Relaxed structures: NbMo2

Films of NbMo2 with (10-10) faces were cut to different thicknesses. Each has the bulk's composition, and bare surfaces. Indices refer to the conventional cell of the ordered crystal (P-3m1). On the cubic axes of the simpler crystal in which Nb and Mo aren't told apart, (10-10) is of the type {211}. The in-plane lattice was held at the bulk's, and all atoms relaxed.

The (10-10) surface of NbMo2 (P-3m1), 3.9 Å film, relaxed in r2SCAN (VASP):
3
Lattice="2.7898 0 0 0 4.5033 0 0 0 15.5796" pbc="T T F"
Mo 2.445 0 6.683
Nb 1.395 2.252 7.79
Mo 0.345 0 8.897

The (10-10) surface of NbMo2 (P-3m1), 3.9 Å film, relaxed in PBEsol (VASP):
3
Lattice="2.7682 0 0 0 4.4681 0 0 0 15.5796" pbc="T T F"
Mo 2.412 0 6.689
Nb 1.384 2.234 7.79
Mo 0.357 0 8.89

The (10-10) surface of NbMo2 (P-3m1), 7.7 Å film, relaxed in r2SCAN (VASP):
6
Lattice="2.7898 0 0 0 4.5033 0 0 0 19.449" pbc="T T F"
Mo 2.38 0 6.678
Nb 1.415 2.252 7.735
Mo 0.424 0 9.072
Mo 2.366 2.252 10.377
Nb 1.375 0 11.714
Mo 0.41 2.252 12.771

The (10-10) surface of NbMo2 (P-3m1), 7.7 Å film, relaxed in PBEsol (VASP):
6
Lattice="2.7682 0 0 0 4.4681 0 0 0 19.449" pbc="T T F"
Mo 2.357 0 6.701
Nb 1.403 2.234 7.747
Mo 0.426 0 9.08
Mo 2.342 2.234 10.369
Nb 1.365 0 11.702
Mo 0.411 2.234 12.748

The (10-10) surface of NbMo2 (P-3m1), 11.6 Å film, relaxed in r2SCAN (VASP):
9
Lattice="2.7898 0 0 0 4.5033 0 0 0 23.3184" pbc="T T F"
Mo 2.371 0 6.663
Nb 1.396 2.252 7.711
Mo 0.407 0 9.042
Mo 2.331 2.252 10.352
Nb 1.395 0 11.659
Mo 0.459 2.252 12.966
Mo 2.382 0 14.277
Nb 1.394 2.252 15.607
Mo 0.419 0 16.656

The (10-10) surface of NbMo2 (P-3m1), 11.6 Å film, relaxed in PBEsol (VASP):
9
Lattice="2.7682 0 0 0 4.4681 0 0 0 23.3184" pbc="T T F"
Mo 2.35 0 6.7
Nb 1.385 2.234 7.744
Mo 0.414 0 9.066
Mo 2.311 2.234 10.364
Nb 1.384 0 11.659
Mo 0.457 2.234 12.955
Mo 2.355 0 14.252
Nb 1.383 2.234 15.574
Mo 0.418 0 16.618

The (10-10) surface of NbMo2 (P-3m1), 15.5 Å film, relaxed in r2SCAN (VASP):
12
Lattice="2.7898 0 0 0 4.5033 0 0 0 27.1878" pbc="T T F"
Mo 2.373 0 6.636
Nb 1.395 2.252 7.702
Mo 0.404 0 9.019
Mo 2.317 2.252 10.321
Nb 1.382 0 11.645
Mo 0.448 2.252 12.943
Mo 2.342 0 14.245
Nb 1.407 2.252 15.543
Mo 0.473 0 16.867
Mo 2.386 2.252 18.169
Nb 1.395 0 19.486
Mo 0.416 2.252 20.552

The (10-10) surface of NbMo2 (P-3m1), 15.5 Å film, relaxed in PBEsol (VASP):
12
Lattice="2.7682 0 0 0 4.4681 0 0 0 27.1878" pbc="T T F"
Mo 2.352 0 6.695
Nb 1.387 2.234 7.752
Mo 0.412 0 9.064
Mo 2.301 2.234 10.352
Nb 1.374 0 11.664
Mo 0.45 2.234 12.949
Mo 2.318 0 14.239
Nb 1.394 2.234 15.524
Mo 0.467 0 16.836
Mo 2.356 2.234 18.124
Nb 1.381 0 19.436
Mo 0.416 2.234 20.493
